Relaxed structures: Cs4TlCl5

One point defect at a time was put into Cs4TlCl5: Cs vacancy; Tl interstitial. The perfect cell has 40 atoms. Its lattice was held, and the atoms relaxed.

Cs4TlCl5 (I4), relaxed in PBEsol:
{"group": "I4", "cell": {"a": 10.696, "c": 6.85}, "sites": [["Cl", "2a", 0, 0, 0.0599], ["Cl", "8c", 0.0948, 0.2872, 0.4981], ["Cs", "8c", 0.0976, 0.2982, 0.9984], ["Tl", "2a", 0, 0, 0.4916]]}

Cs4TlCl5 (I4), relaxed in r2SCAN+D4:
{"group": "I4", "cell": {"a": 10.816, "c": 6.923}, "sites": [["Cl", "2a", 0, 0, 0.0669], ["Cl", "8c", 0.095, 0.2873, 0.4965], ["Cs", "8c", 0.0967, 0.2981, 0.9966], ["Tl", "2a", 0, 0, 0.4981]]}

A neutral Tl interstitial in Cs4TlCl5 (I4), 40-atom cell, spin-polarized, relaxed in HSE06:
41
Lattice="0 -10.9467 7.0049 10.9467 0 -7.0049 0 10.9467 7.0049" pbc="T T T"
Cl 7.737 -1.103 -3.519
Tl 10.859 -0.01 -3.472
Cl 9.805 3.117 -3.475
Cl 10.869 -0.026 -0.464
Cs 9.692 -7.767 0.021
Cl 8.597 -4.502 0.024
Cl 4.392 -2.276 -0.036
Cs 7.651 -1.199 -0.004
Cs 3.162 1.072 -0.029
Cl 6.486 2.002 -0.033
Cs 9.872 3.181 -0.003
Cl 8.833 6.568 -0.033
Tl 6.514 4.871 0.981
Cl 5.429 -5.521 3.167
Cs 2.036 -6.58 3.397
Cs 4.304 -2.13 3.388
Cs 6.46 -8.806 3.496
Cs 8.695 -4.449 3.499
Cl 0.983 -3.145 3.473
Cl 7.712 -1.122 3.514
Cl 3.084 1.074 3.465
Cl 9.809 3.095 3.51
Cs 2.099 4.4 3.497
Cs 4.331 8.757 3.503
Tl 10.874 -0.032 3.581
Cs 6.488 2.079 3.611
Cs 8.759 6.533 3.602
Cl 5.366 5.472 3.831
Tl 4.282 -4.923 6.02
Cl 10.868 -0.027 6.577
Cl 1.961 -6.622 7.03
Cs 0.922 -3.232 6.99
Cl 4.308 -2.055 7.035
Cs 7.632 -1.126 7.009
Cs 3.144 1.147 6.982
Cl 6.402 2.224 7.034
Cl 2.196 4.447 6.974
Tl 5.397 5.447 7.001
Cs 1.104 7.712 6.964
Cl 0.988 -3.166 10.462
Cl 3.054 1.055 10.498

A neutral Tl interstitial in Cs4TlCl5 (I4), 40-atom cell, spin-polarized, relaxed in PBEsol:
41
Lattice="0 -10.6962 6.8503 10.6962 0 -6.8503 0 10.6962 6.8503" pbc="T T T"
Cl 7.578 -1.073 -3.437
Tl 10.614 -0.014 -3.443
Cl 9.581 3.027 -3.393
Cl 10.62 -0.025 -0.494
Cs 9.462 -7.606 0.025
Cl 8.381 -4.421 0.035
Cl 4.317 -2.25 -0.034
Cs 7.498 -1.18 0
Cs 3.089 1.029 -0.026
Cl 6.341 1.956 -0.021
Cs 9.647 3.112 0.009
Cl 8.626 6.424 -0.016
Tl 6.368 4.757 0.975
Cl 5.298 -5.39 3.107
Cs 1.987 -6.417 3.334
Cs 4.222 -2.083 3.328
Cs 6.302 -8.607 3.428
Cs 8.501 -4.359 3.433
Cl 0.965 -3.049 3.4
Cl 7.564 -1.095 3.44
Cl 2.982 1.046 3.391
Cl 9.578 3.007 3.438
Cs 2.046 4.31 3.422
Cs 4.244 8.556 3.424
Tl 10.624 -0.029 3.451
Cs 6.323 2.033 3.527
Cs 8.558 6.371 3.525
Cl 5.25 5.34 3.757
Tl 4.18 -4.808 5.885
Cl 10.621 -0.025 6.391
Cs 0.902 -3.163 6.828
Cs 3.05 1.131 6.83
Cl 2.167 4.369 6.821
Cs 1.085 7.551 6.814
Cl 1.918 -6.478 6.872
Cl 4.208 -2.003 6.874
Cs 7.461 -1.081 6.856
Cl 6.231 2.198 6.886
Tl 5.274 5.323 6.855
Cl 0.965 -3.074 10.233
Cl 2.967 1.025 10.268

A neutral Tl interstitial in Cs4TlCl5 (I4), 40-atom cell, spin-polarized, relaxed in r2SCAN:
41
Lattice="0 -10.8629 6.9582 10.8629 0 -6.9582 0 10.8629 6.9582" pbc="T T T"
Cl 7.699 -1.092 -3.483
Tl 10.779 -0.012 -3.529
Cl 9.725 3.072 -3.437
Cl 10.787 -0.029 -0.56
Cs 9.607 -7.735 0.035
Cl 8.52 -4.497 0.041
Cl 4.392 -2.278 -0.028
Cs 7.626 -1.204 0.01
Cs 3.132 1.04 -0.022
Cl 6.436 1.976 -0.017
Cs 9.799 3.154 0.014
Cl 8.768 6.527 -0.014
Tl 6.468 4.83 0.991
Cl 5.386 -5.476 3.149
Cs 2.014 -6.512 3.389
Cs 4.299 -2.112 3.387
Cl 3.029 1.066 3.45
Cs 6.391 -8.745 3.491
Cs 8.638 -4.433 3.495
Cl 0.986 -3.098 3.455
Cl 7.68 -1.115 3.503
Tl 10.786 -0.03 3.467
Cl 9.721 3.055 3.5
Cs 2.072 4.384 3.479
Cs 4.317 8.699 3.485
Cs 6.409 2.063 3.589
Cs 8.693 6.469 3.586
Cl 5.322 5.43 3.819
Tl 4.249 -4.886 5.982
Cl 10.784 -0.027 6.426
Cs 0.915 -3.21 6.942
Cs 3.089 1.149 6.943
Cl 2.194 4.441 6.932
Cs 1.109 7.678 6.923
Cl 1.946 -6.579 6.986
Cl 4.276 -2.034 6.991
Cs 7.58 -1.094 6.972
Cl 6.322 2.226 7.002
Tl 5.357 5.406 6.964
Cl 0.984 -3.117 10.396
Cl 3.006 1.047 10.433

A neutral Tl interstitial in Cs4TlCl5 (I4), 40-atom cell, spin-polarized, relaxed in r2SCAN+D4:
41
Lattice="0 -10.8164 6.9232 10.8164 0 -6.9232 0 10.8164 6.9232" pbc="T T T"
Cl 7.667 -1.092 -3.464
Tl 10.733 -0.012 -3.547
Cl 9.678 3.057 -3.418
Cl 10.742 -0.029 -0.585
Cs 9.562 -7.712 0.036
Cl 8.486 -4.487 0.049
Cl 4.383 -2.27 -0.022
Cs 7.604 -1.205 0.012
Cs 3.118 1.029 -0.022
Cl 6.408 1.958 -0.01
Cs 9.758 3.139 0.016
Cl 8.742 6.506 -0.003
Tl 6.443 4.81 0.989
Cl 5.366 -5.454 3.145
Cs 2.001 -6.479 3.379
Cl 0.986 -3.081 3.439
Cs 4.287 -2.098 3.378
Tl 10.738 -0.028 3.411
Cl 3.007 1.066 3.431
Cs 6.358 -8.713 3.479
Cs 8.606 -4.418 3.487
Cl 7.65 -1.113 3.484
Cl 9.671 3.044 3.483
Cs 2.055 4.373 3.465
Cs 4.304 8.667 3.471
Cs 6.373 2.049 3.572
Cs 8.659 6.437 3.572
Cl 5.295 5.407 3.801
Tl 4.227 -4.862 5.959
Cl 10.739 -0.027 6.362
Cs 0.911 -3.197 6.909
Cs 7.551 -1.084 6.938
Cs 3.067 1.15 6.908
Cl 2.184 4.429 6.9
Tl 5.336 5.381 6.937
Cs 1.111 7.654 6.891
Cl 1.932 -6.561 6.956
Cl 4.26 -2.015 6.962
Cl 6.288 2.217 6.971
Cl 0.983 -3.097 10.343
Cl 2.991 1.047 10.378
